Relaxed structures: InSe

In InSe, one Se atom in 16 was replaced by Al, Zn or Te. All runs used one cell of 32 atoms, in which the atoms and the lattice relaxed.

InSe (P63/mmc), relaxed in r2SCAN+D3(BJ):
{"group": "P6_3/mmc", "cell": {"a": 4.02, "c": 17.038}, "sites": [["In", "4f", "1/3", "2/3", 0.6683], ["Se", "4f", "1/3", "2/3", 0.0941]]}

InSe (P63/mmc), relaxed in rVV10:
{"group": "P6_3/mmc", "cell": {"a": 4.12, "c": 16.901}, "sites": [["In", "4f", "1/3", "2/3", 0.1661], ["Se", "4f", "1/3", "2/3", 0.5905]]}

Al substituting for Se in InSe (P63/mmc), 1 in 16, spin-polarized, relaxed in r2SCAN+D3(BJ):
{"group": "P3m1", "cell": {"a": 8.109, "c": 16.711}, "sites": [["Al", "1a", 0, 0, 0.5911], ["In", "1a", 0, 0, 0.1648], ["In", "1a", 0, 0, 0.3305], ["In", "1c", "2/3", "1/3", 0.665], ["In", "1c", "2/3", "1/3", 0.8316], ["In", "3d", 0.0006, 0.5003, 0.3375], ["In", "3d", 0.0017, 0.5008, 0.1702], ["In", "3d", 0.1683, 0.3365, 0.8302], ["In", "3d", 0.1684, 0.3367, 0.6624], ["Se", "1a", 0, 0, 0.9034], ["Se", "1c", "2/3", "1/3", 0.0973], ["Se", "1c", "2/3", "1/3", 0.4103], ["Se", "3d", 0.1631, 0.3262, 0.411], ["Se", "3d", 0.1681, 0.3362, 0.0942], ["Se", "3d", 0.5006, 0.0012, 0.9067], ["Se", "3d", 0.5007, 0.0015, 0.5898]]}

Al substituting for Se in InSe (P63/mmc), 1 in 16, spin-polarized, relaxed in rVV10:
{"group": "P3m1", "cell": {"a": 8.279, "c": 16.714}, "sites": [["Al", "1a", 0, 0, 0.5754], ["In", "1a", 0, 0, 0.1605], ["In", "1a", 0, 0, 0.329], ["In", "1c", "2/3", "1/3", 0.664], ["In", "1c", "2/3", "1/3", 0.8333], ["In", "3d", 0.0001, 0.5, 0.3399], ["In", "3d", 0.0024, 0.5012, 0.1692], ["In", "3d", 0.1639, 0.3279, 0.6613], ["In", "3d", 0.1669, 0.3339, 0.8328], ["Se", "1a", 0, 0, 0.9093], ["Se", "1c", "2/3", "1/3", 0.0955], ["Se", "1c", "2/3", "1/3", 0.414], ["Se", "3d", 0.0003, 0.5001, 0.5887], ["Se", "3d", 0.1615, 0.323, 0.4139], ["Se", "3d", 0.169, 0.3381, 0.0908], ["Se", "3d", 0.5005, 0.001, 0.9098]]}

Al substituting for Se in InSe (P63/mmc), 1 in 16, spin-polarized, relaxed in r2SCAN+rVV10:
{"group": "P3m1", "cell": {"a": 8.099, "c": 16.687}, "sites": [["Al", "1a", 0, 0, 0.5892], ["In", "1a", 0, 0, 0.1645], ["In", "1a", 0, 0, 0.3304], ["In", "1c", "2/3", "1/3", 0.6649], ["In", "1c", "2/3", "1/3", 0.8316], ["In", "3d", 0.0006, 0.5003, 0.3377], ["In", "3d", 0.0016, 0.5008, 0.1702], ["In", "3d", 0.1678, 0.3356, 0.6623], ["In", "3d", 0.1682, 0.3363, 0.8304], ["Se", "1a", 0, 0, 0.9041], ["Se", "1c", "2/3", "1/3", 0.0968], ["Se", "1c", "2/3", "1/3", 0.4109], ["Se", "3d", 0.163, 0.3259, 0.4115], ["Se", "3d", 0.1683, 0.3365, 0.0938], ["Se", "3d", 0.5006, 0.0012, 0.9072], ["Se", "3d", 0.5006, 0.0013, 0.5895]]}

Zn substituting for Se in InSe (P63/mmc), 1 in 16, relaxed in r2SCAN+D3(BJ):
{"group": "P3m1", "cell": {"a": 8.064, "c": 16.796}, "sites": [["In", "1a", 0, 0, 0.1663], ["In", "1a", 0, 0, 0.3313], ["In", "1c", "2/3", "1/3", 0.6658], ["In", "1c", "2/3", "1/3", 0.8314], ["In", "3d", 0.0009, 0.5005, 0.3369], ["In", "3d", 0.0015, 0.5008, 0.1706], ["In", "3d", 0.1667, 0.3333, 0.6631], ["In", "3d", 0.1681, 0.3363, 0.8299], ["Se", "1a", 0, 0, 0.9036], ["Se", "1c", "2/3", "1/3", 0.0972], ["Se", "1c", "2/3", "1/3", 0.41], ["Se", "3d", 0.1637, 0.3275, 0.4112], ["Se", "3d", 0.1678, 0.3357, 0.0945], ["Se", "3d", 0.5006, 0.0011, 0.9065], ["Se", "3d", 0.5006, 0.0011, 0.59], ["Zn", "1a", 0, 0, 0.5868]]}

Zn substituting for Se in InSe (P63/mmc), 1 in 16, relaxed in rVV10:
{"group": "P3m1", "cell": {"a": 8.249, "c": 16.782}, "sites": [["In", "1a", 0, 0, 0.1626], ["In", "1a", 0, 0, 0.3307], ["In", "1c", "2/3", "1/3", 0.6645], ["In", "1c", "2/3", "1/3", 0.8332], ["In", "3d", 0.0007, 0.5003, 0.3387], ["In", "3d", 0.002, 0.501, 0.169], ["In", "3d", 0.1657, 0.3314, 0.6623], ["In", "3d", 0.1672, 0.3344, 0.8332], ["Se", "1a", 0, 0, 0.9092], ["Se", "1c", "2/3", "1/3", 0.0948], ["Se", "1c", "2/3", "1/3", 0.413], ["Se", "3d", 0.1627, 0.3255, 0.4139], ["Se", "3d", 0.1684, 0.3369, 0.0909], ["Se", "3d", 0.5001, 0.0002, 0.5879], ["Se", "3d", 0.5008, 0.0017, 0.91], ["Zn", "1a", 0, 0, 0.5737]]}

Zn substituting for Se in InSe (P63/mmc), 1 in 16, relaxed in r2SCAN+rVV10:
{"group": "P3m1", "cell": {"a": 8.054, "c": 16.768}, "sites": [["In", "1a", 0, 0, 0.1659], ["In", "1a", 0, 0, 0.3311], ["In", "1c", "2/3", "1/3", 0.6657], ["In", "1c", "2/3", "1/3", 0.8315], ["In", "3d", 0.0009, 0.5004, 0.3372], ["In", "3d", 0.0016, 0.5008, 0.1707], ["In", "3d", 0.1656, 0.3313, 0.6628], ["In", "3d", 0.1679, 0.3357, 0.83], ["Se", "1a", 0, 0, 0.9045], ["Se", "1c", "2/3", "1/3", 0.0968], ["Se", "1c", "2/3", "1/3", 0.4108], ["Se", "3d", 0.1635, 0.3269, 0.4119], ["Se", "3d", 0.168, 0.336, 0.0939], ["Se", "3d", 0.5004, 0.0009, 0.5898], ["Se", "3d", 0.5005, 0.0009, 0.907], ["Zn", "1a", 0, 0, 0.5837]]}

Te substituting for Se in InSe (P63/mmc), 1 in 16, relaxed in r2SCAN+D3(BJ):
{"group": "P3m1", "cell": {"a": 8.075, "c": 17.15}, "sites": [["In", "1a", 0, 0, 0.167], ["In", "1a", 0, 0, 0.3294], ["In", "1c", "2/3", "1/3", 0.6708], ["In", "1c", "2/3", "1/3", 0.8335], ["In", "3d", 0.1674, 0.3348, 0.8342], ["In", "3d", 0.1694, 0.3388, 0.672], ["In", "3d", 0.5003, 0.0005, 0.1668], ["In", "3d", 0.5005, 0.001, 0.3293], ["Se", "1a", 0, 0, 0.9063], ["Se", "1c", "2/3", "1/3", 0.0935], ["Se", "1c", "2/3", "1/3", 0.4034], ["Se", "3d", 0.0004, 0.5002, 0.5979], ["Se", "3d", 0.1667, 0.3334, 0.0939], ["Se", "3d", 0.1671, 0.3342, 0.4022], ["Se", "3d", 0.5004, 0.0008, 0.9075], ["Te", "1a", 0, 0, 0.5849]]}

Te substituting for Se in InSe (P63/mmc), 1 in 16, relaxed in rVV10:
{"group": "P3m1", "cell": {"a": 8.252, "c": 17.064}, "sites": [["In", "1a", 0, 0, 0.165], ["In", "1a", 0, 0, 0.3311], ["In", "1c", "2/3", "1/3", 0.6684], ["In", "1c", "2/3", "1/3", 0.8348], ["In", "3d", 0.1675, 0.3351, 0.8358], ["In", "3d", 0.1697, 0.3394, 0.67], ["In", "3d", 0.5003, 0.0006, 0.1654], ["In", "3d", 0.5006, 0.0012, 0.3315], ["Se", "1a", 0, 0, 0.9094], ["Se", "1c", "2/3", "1/3", 0.0902], ["Se", "1c", "2/3", "1/3", 0.4077], ["Se", "3d", 0.0006, 0.5003, 0.5937], ["Se", "3d", 0.1668, 0.3337, 0.0905], ["Se", "3d", 0.1671, 0.3341, 0.4061], ["Se", "3d", 0.5005, 0.001, 0.9109], ["Te", "1a", 0, 0, 0.5819]]}

Te substituting for Se in InSe (P63/mmc), 1 in 16, relaxed in r2SCAN+rVV10:
{"group": "P3m1", "cell": {"a": 8.066, "c": 17.122}, "sites": [["In", "1a", 0, 0, 0.1669], ["In", "1a", 0, 0, 0.3296], ["In", "1c", "2/3", "1/3", 0.6706], ["In", "1c", "2/3", "1/3", 0.8335], ["In", "3d", 0.1674, 0.3348, 0.8343], ["In", "3d", 0.1694, 0.3388, 0.6719], ["In", "3d", 0.5003, 0.0005, 0.1668], ["In", "3d", 0.5005, 0.0011, 0.3294], ["Se", "1a", 0, 0, 0.9067], ["Se", "1c", "2/3", "1/3", 0.0929], ["Se", "1c", "2/3", "1/3", 0.4041], ["Se", "3d", 0.0004, 0.5002, 0.5972], ["Se", "3d", 0.1667, 0.3333, 0.0934], ["Se", "3d", 0.1671, 0.3343, 0.4028], ["Se", "3d", 0.5004, 0.0009, 0.908], ["Te", "1a", 0, 0, 0.5844]]}
